Relaxed structures: Ca5MgGa2

One point defect at a time was put into Ca5MgGa2: Mg vacancy; Ga-on-Ca antisite (14-fold site); Ga vacancy. The perfect cell has 32 atoms. Its lattice was held, and the atoms relaxed.

Ca5MgGa2 (Fmmm), relaxed in r2SCAN:
{"group": "Fmmm", "cell": {"a": 11.521, "b": 11.521, "c": 15.294}, "sites": [["Ca", "8e", 0.25, 0.25, 0], ["Ca", "16m", 0, 0.171, 0.3642], ["Ca", "16n", 0.1712, 0, 0.1355], ["Ga", "8g", 0.113, 0, 0.5], ["Ga", "8h", 0, 0.1139, 0], ["Mg", "8f", 0.25, 0.25, 0.25]]}

Ca5MgGa2 (Fmmm), relaxed in PBEsol:
{"group": "Fmmm", "cell": {"a": 11.512, "b": 11.512, "c": 14.692}, "sites": [["Ca", "8e", 0.25, 0.25, 0], ["Ca", "16m", 0, 0.1687, 0.3636], ["Ca", "16n", 0.1683, 0, 0.1367], ["Ga", "8g", 0.1187, 0, 0.5], ["Ga", "8h", 0, 0.118, 0], ["Mg", "8f", 0.25, 0.25, 0.25]]}

Ca5MgGa2 (Fmmm), relaxed in r2SCAN+rVV10+SOC:
{"group": "Fmmm", "cell": {"a": 11.486, "b": 11.486, "c": 15.199}, "sites": [["Ca", "8e", 0.25, 0.25, 0], ["Ca", "16m", 0, 0.1708, 0.3641], ["Ca", "16n", 0.1705, 0, 0.1363], ["Ga", "8g", 0.1144, 0, 0.5], ["Ga", "8h", 0, 0.1135, 0], ["Mg", "8f", 0.25, 0.25, 0.25]]}

A neutral Mg vacancy in Ca5MgGa2 (Fmmm), 32-atom cell, relaxed in r2SCAN:
{"group": "C222", "cell": {"a": 11.521, "b": 15.294, "c": 11.521}, "sites": [["Ca", "4g", 0, 0.258, 0], ["Ca", "4h", 0, 0.2484, 0.5], ["Ca", "8l", 0.0794, 0.3857, 0.2514], ["Ca", "8l", 0.0797, 0.116, 0.2475], ["Ca", "8l", 0.2464, 0.1148, 0.9215], ["Ca", "8l", 0.249, 0.3852, 0.5807], ["Ga", "4k", 0.25, 0.25, 0.1345], ["Ga", "4k", 0.25, 0.25, 0.3655], ["Ga", "8l", 0.1353, 0.2493, 0.7524], ["Mg", "2b", 0, 0.5, 0], ["Mg", "2c", 0, 0.5, 0.5], ["Mg", "2d", 0, 0, 0.5]]}

A neutral Mg vacancy in Ca5MgGa2 (Fmmm), 32-atom cell, relaxed in PBEsol:
{"group": "C222", "cell": {"a": 11.512, "b": 14.692, "c": 11.512}, "sites": [["Ca", "4g", 0, 0.2567, 0], ["Ca", "4h", 0, 0.2488, 0.5], ["Ca", "8l", 0.0816, 0.1145, 0.247], ["Ca", "8l", 0.0822, 0.3866, 0.2508], ["Ca", "8l", 0.246, 0.1136, 0.9191], ["Ca", "8l", 0.2496, 0.3866, 0.5832], ["Ga", "4k", 0.25, 0.25, 0.1303], ["Ga", "4k", 0.25, 0.25, 0.37], ["Ga", "8l", 0.1312, 0.2501, 0.7518], ["Mg", "2b", 0, 0.5, 0], ["Mg", "2c", 0, 0.5, 0.5], ["Mg", "2d", 0, 0, 0.5]]}

A neutral Mg vacancy in Ca5MgGa2 (Fmmm), 32-atom cell, relaxed in r2SCAN+rVV10+SOC:
{"group": "C222", "cell": {"a": 11.486, "b": 15.199, "c": 11.486}, "sites": [["Ca", "4g", 0, 0.2579, 0], ["Ca", "4h", 0, 0.2483, 0.5], ["Ca", "8l", 0.0798, 0.3861, 0.2514], ["Ca", "8l", 0.08, 0.1152, 0.247], ["Ca", "8l", 0.246, 0.1141, 0.9211], ["Ca", "8l", 0.249, 0.3857, 0.5812], ["Ga", "4k", 0.25, 0.25, 0.1341], ["Ga", "4k", 0.25, 0.25, 0.3659], ["Ga", "8l", 0.1349, 0.2494, 0.7524], ["Mg", "2b", 0, 0.5, 0], ["Mg", "2c", 0, 0.5, 0.5], ["Mg", "2d", 0, 0, 0.5]]}

A neutral Ga-on-Ca antisite (14-fold site) in Ca5MgGa2 (Fmmm), 32-atom cell, relaxed in r2SCAN:
{"group": "C2/m", "cell": {"a": 11.521, "b": 15.294, "c": 11.521, "beta": 90.0}, "sites": [["Ca", "2b", 0, 0.5, 0], ["Ca", "2c", 0, 0, 0.5], ["Ca", "2d", 0, 0.5, 0.5], ["Ca", "8j", 0.0712, 0.1265, 0.233], ["Ca", "8j", 0.0802, 0.3628, 0.7451], ["Ca", "8j", 0.2318, 0.127, 0.9304], ["Ca", "8j", 0.2463, 0.363, 0.4186], ["Ga", "2a", 0, 0, 0], ["Ga", "4i", 0.1347, 0.5, 0.2456], ["Ga", "4i", 0.1407, 0, 0.742], ["Ga", "4i", 0.2402, 0.5, 0.859], ["Ga", "4i", 0.2459, 0, 0.3667], ["Mg", "4g", 0, 0.2627, 0], ["Mg", "4h", 0, 0.2435, 0.5]]}

A neutral Ga-on-Ca antisite (14-fold site) in Ca5MgGa2 (Fmmm), 32-atom cell, relaxed in PBEsol:
{"group": "C2/m", "cell": {"a": 11.512, "b": 14.692, "c": 11.512, "beta": 90.0}, "sites": [["Ca", "2b", 0, 0.5, 0], ["Ca", "2c", 0, 0, 0.5], ["Ca", "2d", 0, 0.5, 0.5], ["Ca", "8j", 0.0741, 0.1292, 0.2327], ["Ca", "8j", 0.0825, 0.3614, 0.7448], ["Ca", "8j", 0.2318, 0.1294, 0.9273], ["Ca", "8j", 0.2454, 0.361, 0.4155], ["Ga", "2a", 0, 0, 0], ["Ga", "4i", 0.1318, 0.5, 0.2452], ["Ga", "4i", 0.1366, 0, 0.7417], ["Ga", "4i", 0.2406, 0.5, 0.8631], ["Ga", "4i", 0.2454, 0, 0.37], ["Mg", "4g", 0, 0.2618, 0], ["Mg", "4h", 0, 0.2432, 0.5]]}

A neutral Ga-on-Ca antisite (14-fold site) in Ca5MgGa2 (Fmmm), 32-atom cell, relaxed in r2SCAN+rVV10+SOC:
{"group": "C2/m", "cell": {"a": 11.486, "b": 15.199, "c": 11.486, "beta": 90.0}, "sites": [["Ca", "2b", 0, 0.5, 0], ["Ca", "2c", 0, 0, 0.5], ["Ca", "2d", 0, 0.5, 0.5], ["Ca", "8j", 0.0718, 0.1272, 0.233], ["Ca", "8j", 0.0806, 0.3624, 0.7449], ["Ca", "8j", 0.2318, 0.1276, 0.9299], ["Ca", "8j", 0.246, 0.3625, 0.4178], ["Ga", "2a", 0, 0, 0], ["Ga", "4i", 0.1343, 0.5, 0.2455], ["Ga", "4i", 0.1399, 0, 0.7423], ["Ga", "4i", 0.2405, 0.5, 0.8596], ["Ga", "4i", 0.2458, 0, 0.3672], ["Mg", "4g", 0, 0.2628, 0], ["Mg", "4h", 0, 0.2433, 0.5]]}

A neutral Ga vacancy in Ca5MgGa2 (Fmmm), 32-atom cell, relaxed in r2SCAN:
{"group": "Cmm2", "cell": {"a": 11.521, "b": 15.294, "c": 11.521}, "sites": [["Ca", "4d", 0.2429, 0, 0.0047], ["Ca", "4d", 0.2498, 0, 0.4984], ["Ca", "4e", 0, 0.1353, 0.5805], ["Ca", "4e", 0, 0.1372, 0.9194], ["Ca", "4e", 0, 0.3567, 0.0912], ["Ca", "4e", 0, 0.3632, 0.4208], ["Ca", "8f", 0.1698, 0.3672, 0.7469], ["Ca", "8f", 0.1704, 0.137, 0.2494], ["Ga", "2a", 0, 0, 0.1373], ["Ga", "2a", 0, 0, 0.3636], ["Ga", "2b", 0, 0.5, 0.6283], ["Ga", "4d", 0.1145, 0.5, 0.2471], ["Ga", "4d", 0.1153, 0, 0.7515], ["Mg", "4c", 0.25, 0.25, 0.5001], ["Mg", "4c", 0.25, 0.25, 0.9949]]}

A neutral Ga vacancy in Ca5MgGa2 (Fmmm), 32-atom cell, relaxed in PBEsol:
{"group": "Cmm2", "cell": {"a": 11.512, "b": 14.692, "c": 11.512}, "sites": [["Ca", "4d", 0.2431, 0, 0.0048], ["Ca", "4d", 0.2499, 0.5, 0.4988], ["Ca", "4e", 0, 0.1359, 0.5831], ["Ca", "4e", 0, 0.1376, 0.9177], ["Ca", "4e", 0, 0.3576, 0.0901], ["Ca", "4e", 0, 0.3618, 0.4174], ["Ca", "8f", 0.1669, 0.3656, 0.748], ["Ca", "8f", 0.1683, 0.1376, 0.2498], ["Ga", "2a", 0, 0, 0.1331], ["Ga", "2a", 0, 0, 0.3686], ["Ga", "2b", 0, 0.5, 0.6251], ["Ga", "4d", 0.1185, 0.5, 0.2478], ["Ga", "4d", 0.1203, 0, 0.7512], ["Mg", "4c", 0.25, 0.25, 0.5006], ["Mg", "4c", 0.25, 0.25, 0.9957]]}

A neutral Ga vacancy in Ca5MgGa2 (Fmmm), 32-atom cell, relaxed in r2SCAN+rVV10+SOC:
{"group": "Cmm2", "cell": {"a": 11.486, "b": 15.199, "c": 11.486}, "sites": [["Ca", "4d", 0.2433, 0, 0.0046], ["Ca", "4d", 0.2498, 0, 0.4984], ["Ca", "4e", 0, 0.1356, 0.581], ["Ca", "4e", 0, 0.1374, 0.9191], ["Ca", "4e", 0, 0.3566, 0.091], ["Ca", "4e", 0, 0.3626, 0.4203], ["Ca", "8f", 0.1691, 0.3668, 0.7472], ["Ca", "8f", 0.1702, 0.1373, 0.2494], ["Ga", "2a", 0, 0, 0.1369], ["Ga", "2a", 0, 0, 0.3641], ["Ga", "2b", 0, 0.5, 0.6277], ["Ga", "4d", 0.1147, 0.5, 0.2473], ["Ga", "4d", 0.116, 0, 0.7514], ["Mg", "4c", 0.25, 0.25, 0.5004], ["Mg", "4c", 0.25, 0.25, 0.9949]]}
